Relaxed structures: Mn3Co4Ge

The Mn and Ge atoms of Mn3Co4Ge were arranged in different patterns on the sites that they share. All patterns used one cell of 16 atoms with 8 of these sites, and the atoms and the lattice relaxed.

Mn3Co4Ge (Fmmm), spin-polarized, relaxed in r2SCAN (VASP):
{"group": "Fmmm", "cell": {"a": 5.681, "b": 5.683, "c": 11.396}, "sites": [["Co", "16j", 0.25, 0.25, 0.1254], ["Ge", "4b", 0, 0, 0.5], ["Mn", "4a", 0, 0, 0], ["Mn", "8i", 0, 0, 0.2511]]}

Mn3Co4Ge (started in Fmmm), spin-polarized, relaxed in PBEsol (VASP) (doubtful: it relaxed to a cell whose proportions differ from the given one's by over 8%):
{"group": "I4/mmm", "cell": {"a": 3.982, "c": 11.305}, "sites": [["Co", "8g", 0, 0.5, 0.1267], ["Ge", "2b", 0, 0, 0.5], ["Mn", "2a", 0, 0, 0], ["Mn", "4e", 0, 0, 0.251]]}

Mn3Co4Ge (Cmcm), spin-polarized, relaxed in PBEsol (VASP) (doubtful: it relaxed to a cell whose proportions differ from the given one's by over 8%):
{"group": "Cmcm", "cell": {"a": 5.644, "b": 11.269, "c": 5.639}, "sites": [["Co", "8d", 0.25, 0.25, 0], ["Co", "8e", 0.2456, 0.5, 0], ["Ge", "4c", 0, 0.1247, 0.25], ["Mn", "4c", 0, 0.1245, 0.75], ["Mn", "4c", 0, 0.3742, 0.25], ["Mn", "4c", 0, 0.3755, 0.75]]}

Mn3Co4Ge (Cmmm), spin-polarized, relaxed in r2SCAN (VASP):
{"group": "Cmmm", "cell": {"a": 5.663, "b": 11.34, "c": 2.886}, "sites": [["Co", "8q", 0.2491, 0.1233, 0.5], ["Ge", "2a", 0, 0, 0], ["Mn", "2b", 0, 0.5, 0], ["Mn", "4i", 0, 0.2505, 0]]}

Mn3Co4Ge (Cmmm), spin-polarized, relaxed in PBEsol (VASP) (doubtful: it relaxed to a cell whose proportions differ from the given one's by over 8%):
{"group": "Cmmm", "cell": {"a": 5.592, "b": 11.192, "c": 2.875}, "sites": [["Co", "8q", 0.2488, 0.3752, 0.5], ["Ge", "2a", 0, 0, 0], ["Mn", "2b", 0, 0.5, 0], ["Mn", "4i", 0, 0.2499, 0]]}
